Relaxed structures: Sc8As4S3

One point defect at a time was put into Sc8As4S3: As-on-S antisite (site 1 of 2); Sc vacancy (next to 2 As and 3 S). The perfect cell has 30 atoms. Its lattice was held, and the atoms relaxed.

Sc8As4S3 (C2/m), relaxed in r2SCAN+SOC:
{"group": "C2/m", "cell": {"a": 10.64, "b": 10.651, "c": 7.508, "beta": 134.73}, "sites": [["As", "2a", 0, 0, 0], ["As", "2d", 0, 0.5, 0.5], ["As", "4e", 0.25, 0.25, 0], ["S", "2c", 0, 0, 0.5], ["S", "4f", 0.25, 0.25, 0.5], ["Sc", "4g", 0, 0.2493, 0], ["Sc", "4h", 0, 0.25, 0.5], ["Sc", "4i", 0.2462, 0, 0.4957], ["Sc", "4i", 0.2479, 0, 0.9963]]}

A neutral As-on-S antisite (site 1 of 2) in Sc8As4S3 (C2/m), 30-atom cell, relaxed in r2SCAN:
{"group": "C2/m", "cell": {"a": 10.668, "b": 10.652, "c": 10.641, "beta": 90.38}, "sites": [["As", "2a", 0, 0, 0], ["As", "2b", 0, 0.5, 0], ["As", "2c", 0, 0, 0.5], ["As", "4e", 0.25, 0.25, 0], ["As", "4f", 0.25, 0.25, 0.5], ["As", "4i", 0.2487, 0.5, 0.7486], ["S", "2d", 0, 0.5, 0.5], ["S", "8j", 0.0004, 0.2508, 0.251], ["Sc", "4g", 0, 0.25, 0], ["Sc", "4h", 0, 0.2498, 0.5], ["Sc", "4i", 0.001, 0.5, 0.7477], ["Sc", "4i", 0.003, 0, 0.2506], ["Sc", "4i", 0.248, 0.5, 0.4989], ["Sc", "4i", 0.2498, 0.5, 0.9992], ["Sc", "8j", 0.2495, 0.2513, 0.7495]]}

A neutral As-on-S antisite (site 1 of 2) in Sc8As4S3 (C2/m), 30-atom cell, relaxed in PBEsol:
{"group": "C2/m", "cell": {"a": 10.541, "b": 10.527, "c": 10.52, "beta": 90.37}, "sites": [["As", "2a", 0, 0, 0], ["As", "2b", 0, 0.5, 0], ["As", "2c", 0, 0, 0.5], ["As", "4e", 0.25, 0.25, 0], ["As", "4f", 0.25, 0.25, 0.5], ["As", "4i", 0.249, 0.5, 0.7489], ["S", "2d", 0, 0.5, 0.5], ["S", "8j", 0.0004, 0.2507, 0.2508], ["Sc", "4g", 0, 0.2501, 0], ["Sc", "4h", 0, 0.251, 0.5], ["Sc", "4i", 0.0004, 0.5, 0.747], ["Sc", "4i", 0.0018, 0, 0.2506], ["Sc", "4i", 0.2472, 0.5, 0.4985], ["Sc", "4i", 0.2498, 0.5, 0.0004], ["Sc", "8j", 0.2495, 0.2505, 0.7496]]}

A neutral As-on-S antisite (site 1 of 2) in Sc8As4S3 (C2/m), 30-atom cell, relaxed in r2SCAN+SOC:
{"group": "C2/m", "cell": {"a": 10.668, "b": 10.651, "c": 10.64, "beta": 90.38}, "sites": [["As", "2a", 0, 0, 0], ["As", "2b", 0, 0.5, 0], ["As", "2c", 0, 0, 0.5], ["As", "4e", 0.25, 0.25, 0], ["As", "4f", 0.25, 0.25, 0.5], ["As", "4i", 0.2487, 0.5, 0.7486], ["S", "2d", 0, 0.5, 0.5], ["S", "8j", 0.0004, 0.2508, 0.251], ["Sc", "4g", 0, 0.25, 0], ["Sc", "4h", 0, 0.2498, 0.5], ["Sc", "4i", 0.001, 0.5, 0.7477], ["Sc", "4i", 0.003, 0, 0.2506], ["Sc", "4i", 0.248, 0.5, 0.4988], ["Sc", "4i", 0.2498, 0.5, 0.9992], ["Sc", "8j", 0.2495, 0.2513, 0.7495]]}

A neutral Sc vacancy (next to 2 As and 3 S) in Sc8As4S3 (C2/m), 30-atom cell, relaxed in r2SCAN:
29
Lattice="0.0338 -5.326 5.3339 0.0338 5.326 5.3339 -10.641 0 -0.0023" pbc="T T T"
As -10.635 0 0.023
Sc -8.005 0 0.01
Sc -2.621 0 0.036
Sc -7.99 -2.632 2.666
Sc -2.596 -2.641 2.662
As -8.024 0 2.672
Sc -5.321 0 2.675
S -2.711 0 2.663
Sc -7.99 2.632 2.666
Sc -2.596 2.641 2.662
Sc -10.595 -2.705 5.335
As -7.943 -2.663 5.333
As -2.612 -2.66 5.329
Sc -5.281 -2.648 5.331
Sc -7.942 0 5.326
As -5.287 0 5.337
Sc -2.634 0 5.29
Sc -5.281 2.648 5.331
Sc -10.595 2.705 5.335
As -7.943 2.663 5.333
As -2.612 2.66 5.329
S -5.265 -2.66 7.997
S -10.582 -2.599 7.999
Sc -10.573 0 7.998
S -7.916 0 8.004
Sc -5.282 0 7.987
As -2.618 0 7.999
S -10.582 2.599 7.999
S -5.265 2.66 7.997

A neutral Sc vacancy (next to 2 As and 3 S) in Sc8As4S3 (C2/m), 30-atom cell, relaxed in PBEsol:
29
Lattice="0.0332 -5.2635 5.2702 0.0332 5.2635 5.2702 -10.5199 0 -0.002" pbc="T T T"
Sc -7.894 0 0.002
Sc -2.606 0 0.039
As -10.511 0 0.066
Sc -7.891 -2.62 2.635
Sc -2.572 -2.604 2.629
As -7.974 0 2.643
Sc -5.268 0 2.629
S -2.669 0 2.628
Sc -7.891 2.62 2.635
Sc -2.572 2.604 2.629
Sc -2.601 0 5.212
Sc -10.473 -2.661 5.268
As -7.851 -2.633 5.27
Sc -5.221 -2.627 5.262
As -2.582 -2.629 5.263
Sc -7.853 0 5.272
As -5.226 0 5.267
As -7.851 2.633 5.27
Sc -5.221 2.627 5.262
As -2.582 2.629 5.263
Sc -10.473 2.661 5.268
S -10.461 -2.582 7.904
S -5.203 -2.631 7.897
Sc -10.442 0 7.929
S -7.83 0 7.908
Sc -5.229 0 7.894
As -2.582 0 7.899
S -10.461 2.582 7.904
S -5.203 2.631 7.897

A neutral Sc vacancy (next to 2 As and 3 S) in Sc8As4S3 (C2/m), 30-atom cell, relaxed in r2SCAN+SOC:
29
Lattice="0.034 -5.3255 5.3338 0.034 5.3255 5.3338 -10.64 0 -0.0028" pbc="T T T"
As -10.634 0 0.023
Sc -8.004 0 0.01
Sc -2.622 0 0.036
Sc -7.989 -2.632 2.665
Sc -2.596 -2.64 2.662
As -8.023 0 2.672
Sc -5.32 0 2.675
S -2.709 0 2.663
Sc -7.989 2.632 2.665
Sc -2.596 2.64 2.662
Sc -10.594 -2.705 5.334
As -7.942 -2.663 5.332
As -2.612 -2.66 5.328
Sc -5.281 -2.647 5.33
Sc -7.941 0 5.325
As -5.286 0 5.336
Sc -2.633 0 5.29
Sc -5.281 2.647 5.33
Sc -10.594 2.705 5.334
As -7.942 2.663 5.332
As -2.612 2.66 5.328
S -5.264 -2.66 7.997
S -10.58 -2.599 7.999
Sc -10.572 0 7.998
S -7.915 0 8.003
Sc -5.282 0 7.987
As -2.617 0 7.999
S -10.58 2.599 7.999
S -5.264 2.66 7.997
